Relaxed structures: Sm

In pure Sm, every Sm atom was replaced by Sc, Y or La. Each began in the structure of Sm, and the atoms and the lattice relaxed within its symmetry.

Sm (P63/mmc), spin-polarized, relaxed in r2SCAN (VASP):
{"group": "P6_3/mmc", "cell": {"a": 3.843, "c": 6.137}, "sites": [["Sm", "2c", "1/3", "2/3", 0.25]]}

Y (P63/mmc), relaxed in PBE (VASP):
{"group": "P6_3/mmc", "cell": {"a": 3.653, "c": 5.662}, "sites": [["Y", "2c", "1/3", "2/3", 0.25]]}
